Relaxed structures: Nb3Pt

In Nb3Pt, one Nb atom in 24 was replaced by Li or Pd. All runs used one cell of 32 atoms, in which the atoms and the lattice relaxed.

Li substituting for Nb in Nb3Pt (Pm-3n), 1 in 24, relaxed in r2SCAN:
{"group": "I-4m2", "cell": {"a": 10.32, "c": 10.314}, "sites": [["Li", "2d", 0, 0.5, 0.75], ["Nb", "2a", 0, 0, 0], ["Nb", "2b", 0, 0, 0.5], ["Nb", "2c", 0, 0.5, 0.25], ["Nb", "4e", 0, 0, 0.2498], ["Nb", "4f", 0, 0.5, 0.0034], ["Nb", "16j", 0.1241, 0.254, 0.6265], ["Nb", "16j", 0.126, 0.2525, 0.1247], ["Pt", "8i", 0, 0.2448, 0.3744], ["Pt", "8i", 0, 0.2486, 0.8731]]}

Li substituting for Nb in Nb3Pt (Pm-3n), 1 in 24, relaxed in PBEsol:
{"group": "I-4m2", "cell": {"a": 10.245, "c": 10.23}, "sites": [["Li", "2d", 0, 0.5, 0.75], ["Nb", "2a", 0, 0, 0], ["Nb", "2b", 0, 0, 0.5], ["Nb", "2c", 0, 0.5, 0.25], ["Nb", "4e", 0, 0, 0.2498], ["Nb", "4f", 0, 0.5, 0.0029], ["Nb", "16j", 0.1242, 0.2536, 0.6266], ["Nb", "16j", 0.1259, 0.2522, 0.1248], ["Pt", "8i", 0, 0.2457, 0.3748], ["Pt", "8i", 0, 0.2493, 0.8734]]}

Li substituting for Nb in Nb3Pt (Pm-3n), 1 in 24, relaxed in r2SCAN+SOC:
{"group": "I-4m2", "cell": {"a": 10.317, "c": 10.307}, "sites": [["Li", "2d", 0, 0.5, 0.75], ["Nb", "2a", 0, 0, 0], ["Nb", "2b", 0, 0, 0.5], ["Nb", "2c", 0, 0.5, 0.25], ["Nb", "4e", 0, 0, 0.2499], ["Nb", "4f", 0, 0.5, 0.0032], ["Nb", "16j", 0.1241, 0.254, 0.6264], ["Nb", "16j", 0.126, 0.2525, 0.1247], ["Pt", "8i", 0, 0.2448, 0.3743], ["Pt", "8i", 0, 0.2482, 0.8732]]}

Pd substituting for Nb in Nb3Pt (Pm-3n), 1 in 24, relaxed in r2SCAN:
{"group": "I-4m2", "cell": {"a": 10.313, "c": 10.34}, "sites": [["Nb", "2b", 0, 0, 0.5], ["Nb", "2c", 0, 0.5, 0.25], ["Nb", "2d", 0, 0.5, 0.75], ["Nb", "4e", 0, 0, 0.2545], ["Nb", "4f", 0, 0.5, 0.0008], ["Nb", "16j", 0.1238, 0.2448, 0.1228], ["Nb", "16j", 0.1265, 0.2463, 0.624], ["Pd", "2a", 0, 0, 0], ["Pt", "8i", 0, 0.2552, 0.3758], ["Pt", "8i", 0, 0.2572, 0.8733]]}

Pd substituting for Nb in Nb3Pt (Pm-3n), 1 in 24, relaxed in PBEsol:
{"group": "I-4m2", "cell": {"a": 10.236, "c": 10.263}, "sites": [["Nb", "2b", 0, 0, 0.5], ["Nb", "2c", 0, 0.5, 0.25], ["Nb", "2d", 0, 0.5, 0.75], ["Nb", "4e", 0, 0, 0.2541], ["Nb", "4f", 0, 0.5, 0.0007], ["Nb", "16j", 0.1239, 0.2449, 0.1228], ["Nb", "16j", 0.1262, 0.2466, 0.6238], ["Pd", "2a", 0, 0, 0], ["Pt", "8i", 0, 0.2547, 0.3753], ["Pt", "8i", 0, 0.2563, 0.8732]]}

Pd substituting for Nb in Nb3Pt (Pm-3n), 1 in 24, relaxed in r2SCAN+SOC:
{"group": "I-4m2", "cell": {"a": 10.309, "c": 10.336}, "sites": [["Nb", "2b", 0, 0, 0.5], ["Nb", "2c", 0, 0.5, 0.25], ["Nb", "2d", 0, 0.5, 0.75], ["Nb", "4e", 0, 0, 0.2545], ["Nb", "4f", 0, 0.5, 0.0008], ["Nb", "16j", 0.1237, 0.2451, 0.1228], ["Nb", "16j", 0.1264, 0.2464, 0.6241], ["Pd", "2a", 0, 0, 0], ["Pt", "8i", 0, 0.2549, 0.3759], ["Pt", "8i", 0, 0.257, 0.8732]]}
